Tetragonal TlInSSe from first principles

The starting structure is that of PbS (Pmmn), with half of the S replaced by Se and Pb replaced by equal parts of Tl and In in one ordered arrangement.

How was it computed?
Structure relaxed by PBE in the program GPAW. Relaxed separately: the machine-learned potential PET-OMAD-S.

Computing times, on virtual CPUs of a shared server
Method | k-points | One run
PBE (GPAW) | 9×6×9 | 60 s on 2 CPUs
revTPSS (VASP) | 9×6×9 | not given
PET-OMAD-S | n/a | under 1 s on 1 CPU
One run is the wall time to compute the 4-atom cell from scratch, at fixed geometry with those k-points, plus any analysis of its bands, orbitals and charges, which differs between methods.

A machine-learned potential finds that this structure, once disturbed, distorts and gains at least 14 meV per atom. The density of states is a broadened average over interpolated bands, and can be 20% or more from the value at the Fermi level itself. The formation energy's elemental references include the S8 molecule. The Fermi velocity is from interpolated bands, which at times puts it 10 to 20% too low. The k-mesh alone can make changes of about 3% in the density of states, so its trend here is hardly resolved.

Where are the atoms?
data_TlInSSe
_symmetry_space_group_name_H-M 'P4/mmm'
_symmetry_Int_Tables_number 123
_cell_length_a 4.167
_cell_length_b 4.167
_cell_length_c 5.837
_cell_angle_alpha 90
_cell_angle_beta 90
_cell_angle_gamma 90
loop_
_atom_site_label
_atom_site_fract_x
_atom_site_fract_y
_atom_site_fract_z
S1 0.5 0.5 0
Se1 0 0 0.5
In1 0.5 0.5 0.5
Tl1 0 0 0

What does the calculation predict?
Property | PBE | PET-OMAD-S
Formation energy (eV/atom) | −0.319 | −0.343
Volume per atom (Å³) | 25.34 | 24.02
Bulk modulus (GPa) | n/a | 57
Density of states at E_F (states/eV per atom) | 0.50 | n/a
Highest phonon at Γ (cm⁻¹) | 157 | 168
Mean Fermi velocity (10⁵ m/s) | 7.3 | n/a

It has no band gap in PBE.

What is known of its stability?
At 0 K, PBE finds it unstable, with imaginary vibration at the zone centre (down to 43i cm⁻¹).